Magnetic moments of Zr6Co6CuZn16 (Fm-3m)

The starting structure is that of Zr6Cu7Zn16 (Fm-3m), with the Cu on one of its sites replaced by Co.

VASP relaxed the atoms and the lattice in PBE, with PBE PAW potentials (Co, Cu, Zn, Zr_sv), a 520 eV cutoff, Gaussian smearing of 0.1 eV and 4×4×4 k-points along the computed cell's own vectors. The spins are collinear and spin–orbit coupling is left out, so no moment has an orbital part. An atom's moment is the part within a sphere round it, so the atoms' moments needn't add up to the cell's. In a test, a search of spin orders like the one below ended with antiparallel spins for three in four known antiferromagnets, and with parallel ones for seven in eight ferromagnets.

Computing times, on virtual CPUs of a shared Intel Xeon server
Method | k-points | Work | Runs | Total CPU time
PBE (VASP) | 4×4×4 | 1 cell of 29 atoms, relaxed | 4 | 14 h
A total includes any relaxation, mostly from another method's geometry, and further runs for band edges, spin states, other properties or references, whose cells and meshes can differ.

The PBE formation energy is against the pure elements, each relaxed by the same method, and has no fitted corrections. In a test on known compounds, such values lay typically 0.05 eV per atom from measured enthalpies, and over 0.18 in one case of ten. It doesn't show whether the crystal is stable against other compounds.

The crystal is cubic (Fm-3m). Its 29-atom cell in JSON:
{"lattice_angstrom": [[0.0, 6.011, 6.011], [6.011, 0.0, 6.011], [6.011, 6.011, 0.0]], "species": ["Co", "Co", "Co", "Co", "Co", "Co", "Cu", "Zn", "Zn", "Zn", "Zn", "Zn", "Zn", "Zn", "Zn", "Zn", "Zn", "Zn", "Zn", "Zn", "Zn", "Zn", "Zn", "Zr", "Zr", "Zr", "Zr", "Zr", "Zr"], "fractional": [[0.0, 0.0, 0.5], [0.5, 0.0, 0.5], [0.0, 0.5, 0.5], [0.5, 0.5, 0.0], [0.0, 0.5, 0.0], [0.5, 0.0, 0.0], [0.0, 0.0, 0.0], [0.8786, 0.8786, 0.3643], [0.8786, 0.3643, 0.8786], [0.3643, 0.8786, 0.8786], [0.8786, 0.8786, 0.8786], [0.1214, 0.1214, 0.6357], [0.1214, 0.6357, 0.1214], [0.6357, 0.1214, 0.1214], [0.1214, 0.1214, 0.1214], [0.6656, 0.6656, 0.0031], [0.6656, 0.0031, 0.6656], [0.0031, 0.6656, 0.6656], [0.6656, 0.6656, 0.6656], [0.3344, 0.3344, 0.9969], [0.3344, 0.9969, 0.3344], [0.9969, 0.3344, 0.3344], [0.3344, 0.3344, 0.3344], [0.7087, 0.7087, 0.2913], [0.2913, 0.7087, 0.2913], [0.7087, 0.2913, 0.2913], [0.2913, 0.2913, 0.7087], [0.7087, 0.2913, 0.7087], [0.2913, 0.7087, 0.7087]]}

Spin moments in μB, in the same order of atoms:
PBE: 0.37 0.37 0.37 0.37 0.37 0.37 −0.01 −0.01 −0.01 −0.01 −0.01 −0.01 −0.01 −0.01 −0.01 0.00 0.00 0.00 0.00 0.00 0.00 0.00 0.00 0.02 0.02 0.02 0.02 0.02 0.02

Net spin moment of the 29-atom cell: PBE gives 2.29 μB
Formation energy: PBE gives −0.209 eV/atom
Volume: PBE gives 14.98 Å³ per atom

In PBE the state given has parallel spins, and no gap or one of under 0.1 eV. Its spins started with sizes of 2.5 μB on Co. The crystal was first relaxed from a start with parallel spins, and two other patterns of signs were then tried at that geometry. The first state is the one given. The nearest other had antiparallel spins that cancel, and lay 5 meV per atom of Co above it. So small a difference leaves the true order open. The relaxation kept the symmetry of the atoms and their starting spins. Any distortions of under 0.02 Å were then averaged out.